Relaxed structures: Mg3CdZn4O8

One point defect at a time was put into Mg3CdZn4O8: O vacancy (site 6 of 8); Zn vacancy (site 1 of 4). The perfect cell has 48 atoms. Its lattice was held, and the atoms relaxed.

Mg3CdZn4O8 (P3m1), relaxed in r2SCAN:
{"group": "P3m1", "cell": {"a": 3.279, "c": 21.161}, "sites": [["Cd", "1c", "2/3", "1/3", 0.5036], ["Mg", "1b", "1/3", "2/3", 0.6354], ["Mg", "1b", "1/3", "2/3", 0.8775], ["Mg", "1c", "2/3", "1/3", 0.7564], ["O", "1b", "1/3", "2/3", 0.2149], ["O", "1b", "1/3", "2/3", 0.457], ["O", "1b", "1/3", "2/3", 0.7285], ["O", "1b", "1/3", "2/3", 0.9708], ["O", "1c", "2/3", "1/3", 0.0933], ["O", "1c", "2/3", "1/3", 0.3365], ["O", "1c", "2/3", "1/3", 0.6087], ["O", "1c", "2/3", "1/3", 0.8494], ["Zn", "1b", "1/3", "2/3", 0.1214], ["Zn", "1b", "1/3", "2/3", 0.3645], ["Zn", "1c", "2/3", "1/3", 0.243], ["Zn", "1c", "2/3", "1/3", 0.9999]]}

Mg3CdZn4O8 (P3m1), relaxed in PBEsol:
{"group": "P3m1", "cell": {"a": 3.279, "c": 21.153}, "sites": [["Cd", "1b", "1/3", "2/3", 0.4965], ["Mg", "1b", "1/3", "2/3", 0.244], ["Mg", "1c", "2/3", "1/3", 0.1223], ["Mg", "1c", "2/3", "1/3", 0.3654], ["O", "1b", "1/3", "2/3", 0.1507], ["O", "1b", "1/3", "2/3", 0.392], ["O", "1b", "1/3", "2/3", 0.6633], ["O", "1b", "1/3", "2/3", 0.9064], ["O", "1c", "2/3", "1/3", 0.0287], ["O", "1c", "2/3", "1/3", 0.272], ["O", "1c", "2/3", "1/3", 0.543], ["O", "1c", "2/3", "1/3", 0.7849], ["Zn", "1b", "1/3", "2/3", 0.7567], ["Zn", "1b", "1/3", "2/3", 0.9998], ["Zn", "1c", "2/3", "1/3", 0.6353], ["Zn", "1c", "2/3", "1/3", 0.8784]]}

Mg3CdZn4O8 (P3m1), relaxed in r2SCAN+D3(BJ):
{"group": "P3m1", "cell": {"a": 3.268, "c": 21.087}, "sites": [["Cd", "1c", "2/3", "1/3", 0.5039], ["Mg", "1b", "1/3", "2/3", 0.6356], ["Mg", "1b", "1/3", "2/3", 0.8774], ["Mg", "1c", "2/3", "1/3", 0.7564], ["O", "1b", "1/3", "2/3", 0.2148], ["O", "1b", "1/3", "2/3", 0.4571], ["O", "1b", "1/3", "2/3", 0.7286], ["O", "1b", "1/3", "2/3", 0.9706], ["O", "1c", "2/3", "1/3", 0.0931], ["O", "1c", "2/3", "1/3", 0.3365], ["O", "1c", "2/3", "1/3", 0.6089], ["O", "1c", "2/3", "1/3", 0.8493], ["Zn", "1b", "1/3", "2/3", 0.1212], ["Zn", "1b", "1/3", "2/3", 0.3645], ["Zn", "1c", "2/3", "1/3", 0.243], ["Zn", "1c", "2/3", "1/3", 0.9997]]}

A neutral O vacancy (site 6 of 8) in Mg3CdZn4O8 (P3m1), 48-atom cell, relaxed in r2SCAN:
{"group": "P31m", "cell": {"a": 5.68, "c": 21.161}, "sites": [["Cd", "1a", 0, 0, 0.5235], ["Cd", "2b", "1/3", "2/3", 0.4983], ["Mg", "1a", 0, 0, 0.755], ["Mg", "2b", "1/3", "2/3", 0.753], ["Mg", "3c", 0, 0.334, 0.8762], ["Mg", "3c", 0, 0.3429, 0.6314], ["O", "1a", 0, 0, 0.0934], ["O", "1a", 0, 0, 0.3357], ["O", "1a", 0, 0, 0.8476], ["O", "2b", "1/3", "2/3", 0.093], ["O", "2b", "1/3", "2/3", 0.3402], ["O", "2b", "1/3", "2/3", 0.6073], ["O", "2b", "1/3", "2/3", 0.8462], ["O", "3c", 0, 0.3077, 0.4606], ["O", "3c", 0, 0.3295, 0.7244], ["O", "3c", 0, 0.3334, 0.9695], ["O", "3c", 0, 0.3357, 0.2159], ["Zn", "1a", 0, 0, 0.0001], ["Zn", "1a", 0, 0, 0.2432], ["Zn", "2b", "1/3", "2/3", 0.2465], ["Zn", "2b", "1/3", "2/3", 0.9999], ["Zn", "3c", 0, 0.3262, 0.3681], ["Zn", "3c", 0, 0.3344, 0.1226]]}

A neutral O vacancy (site 6 of 8) in Mg3CdZn4O8 (P3m1), 48-atom cell, relaxed in PBEsol:
{"group": "P31m", "cell": {"a": 5.679, "c": 21.153}, "sites": [["Cd", "1a", 0, 0, 0.5224], ["Cd", "2b", "1/3", "2/3", 0.4987], ["Mg", "1a", 0, 0, 0.7548], ["Mg", "2b", "1/3", "2/3", 0.7525], ["Mg", "3c", 0, 0.3341, 0.8764], ["Mg", "3c", 0, 0.3409, 0.6306], ["O", "1a", 0, 0, 0.0938], ["O", "1a", 0, 0, 0.3361], ["O", "1a", 0, 0, 0.8476], ["O", "2b", "1/3", "2/3", 0.0934], ["O", "2b", "1/3", "2/3", 0.3403], ["O", "2b", "1/3", "2/3", 0.6066], ["O", "2b", "1/3", "2/3", 0.8461], ["O", "3c", 0, 0.3089, 0.4606], ["O", "3c", 0, 0.3293, 0.7239], ["O", "3c", 0, 0.3335, 0.97], ["O", "3c", 0, 0.3354, 0.2162], ["Zn", "1a", 0, 0, 0.0004], ["Zn", "1a", 0, 0, 0.2435], ["Zn", "2b", "1/3", "2/3", 0.0003], ["Zn", "2b", "1/3", "2/3", 0.2466], ["Zn", "3c", 0, 0.3269, 0.3681], ["Zn", "3c", 0, 0.3342, 0.1229]]}

A neutral O vacancy (site 6 of 8) in Mg3CdZn4O8 (P3m1), 48-atom cell, relaxed in r2SCAN+D3(BJ):
{"group": "P31m", "cell": {"a": 5.66, "c": 21.087}, "sites": [["Cd", "1a", 0, 0, 0.5242], ["Cd", "2b", "1/3", "2/3", 0.4985], ["Mg", "1a", 0, 0, 0.755], ["Mg", "2b", "1/3", "2/3", 0.7527], ["Mg", "3c", 0, 0.3341, 0.876], ["Mg", "3c", 0, 0.3416, 0.6313], ["O", "1a", 0, 0, 0.0934], ["O", "1a", 0, 0, 0.3357], ["O", "1a", 0, 0, 0.8475], ["O", "2b", "1/3", "2/3", 0.0929], ["O", "2b", "1/3", "2/3", 0.3405], ["O", "2b", "1/3", "2/3", 0.6074], ["O", "2b", "1/3", "2/3", 0.846], ["O", "3c", 0, 0.3066, 0.4609], ["O", "3c", 0, 0.3293, 0.7243], ["O", "3c", 0, 0.3334, 0.9693], ["O", "3c", 0, 0.3358, 0.216], ["Zn", "1a", 0, 0, 0.2431], ["Zn", "1a", 0, 0, 0.9999], ["Zn", "2b", "1/3", "2/3", 0.2467], ["Zn", "2b", "1/3", "2/3", 0.9997], ["Zn", "3c", 0, 0.3261, 0.3683], ["Zn", "3c", 0, 0.3344, 0.1226]]}

A neutral Zn vacancy (site 1 of 4) in Mg3CdZn4O8 (P3m1), 48-atom cell, spin-polarized, relaxed in r2SCAN:
{"group": "P31m", "cell": {"a": 5.68, "c": 21.161}, "sites": [["Cd", "3c", 0, 0.67, 0.5031], ["Mg", "1a", 0, 0, 0.6351], ["Mg", "1a", 0, 0, 0.8779], ["Mg", "2b", "1/3", "2/3", 0.6349], ["Mg", "2b", "1/3", "2/3", 0.8771], ["Mg", "3c", 0, 0.6669, 0.7561], ["O", "1a", 0, 0, 0.2268], ["O", "1a", 0, 0, 0.4545], ["O", "1a", 0, 0, 0.7277], ["O", "1a", 0, 0, 0.9716], ["O", "2b", "1/3", "2/3", 0.2163], ["O", "2b", "1/3", "2/3", 0.4574], ["O", "2b", "1/3", "2/3", 0.7278], ["O", "2b", "1/3", "2/3", 0.9698], ["O", "3c", 0, 0.6192, 0.0913], ["O", "3c", 0, 0.6621, 0.3372], ["O", "3c", 0, 0.667, 0.6078], ["O", "3c", 0, 0.6675, 0.8488], ["Zn", "1a", 0, 0, 0.3615], ["Zn", "2b", "1/3", "2/3", 0.1228], ["Zn", "2b", "1/3", "2/3", 0.3651], ["Zn", "3c", 0, 0.6672, 0.001], ["Zn", "3c", 0, 0.6691, 0.2423]]}

A neutral Zn vacancy (site 1 of 4) in Mg3CdZn4O8 (P3m1), 48-atom cell, spin-polarized, relaxed in PBEsol:
{"group": "P31m", "cell": {"a": 5.679, "c": 21.153}, "sites": [["Cd", "3c", 0, 0.671, 0.5029], ["Mg", "1a", 0, 0, 0.6342], ["Mg", "1a", 0, 0, 0.8782], ["Mg", "2b", "1/3", "2/3", 0.634], ["Mg", "2b", "1/3", "2/3", 0.8772], ["Mg", "3c", 0, 0.667, 0.7557], ["O", "1a", 0, 0, 0.2282], ["O", "1a", 0, 0, 0.454], ["O", "1a", 0, 0, 0.7272], ["O", "1a", 0, 0, 0.9724], ["O", "2b", "1/3", "2/3", 0.2165], ["O", "2b", "1/3", "2/3", 0.4577], ["O", "2b", "1/3", "2/3", 0.7272], ["O", "2b", "1/3", "2/3", 0.9703], ["O", "3c", 0, 0.6194, 0.0916], ["O", "3c", 0, 0.6612, 0.3376], ["O", "3c", 0, 0.667, 0.607], ["O", "3c", 0, 0.6675, 0.8487], ["Zn", "1a", 0, 0, 0.3608], ["Zn", "2b", "1/3", "2/3", 0.1227], ["Zn", "2b", "1/3", "2/3", 0.3655], ["Zn", "3c", 0, 0.6669, 0.0017], ["Zn", "3c", 0, 0.6689, 0.2425]]}

A neutral Zn vacancy (site 1 of 4) in Mg3CdZn4O8 (P3m1), 48-atom cell, spin-polarized, relaxed in r2SCAN+D3(BJ):
{"group": "P31m", "cell": {"a": 5.66, "c": 21.087}, "sites": [["Cd", "3c", 0, 0.67, 0.5033], ["Mg", "1a", 0, 0, 0.6352], ["Mg", "1a", 0, 0, 0.8778], ["Mg", "2b", "1/3", "2/3", 0.635], ["Mg", "2b", "1/3", "2/3", 0.8772], ["Mg", "3c", 0, 0.6669, 0.7561], ["O", "1a", 0, 0, 0.2254], ["O", "1a", 0, 0, 0.4545], ["O", "1a", 0, 0, 0.7279], ["O", "1a", 0, 0, 0.9714], ["O", "2b", "1/3", "2/3", 0.2163], ["O", "2b", "1/3", "2/3", 0.4573], ["O", "2b", "1/3", "2/3", 0.7279], ["O", "2b", "1/3", "2/3", 0.97], ["O", "3c", 0, 0.6229, 0.0917], ["O", "3c", 0, 0.6624, 0.3369], ["O", "3c", 0, 0.667, 0.608], ["O", "3c", 0, 0.6673, 0.8489], ["Zn", "1a", 0, 0, 0.3614], ["Zn", "2b", "1/3", "2/3", 0.1227], ["Zn", "2b", "1/3", "2/3", 0.3649], ["Zn", "3c", 0, 0.6678, 0.0012], ["Zn", "3c", 0, 0.6699, 0.2419]]}
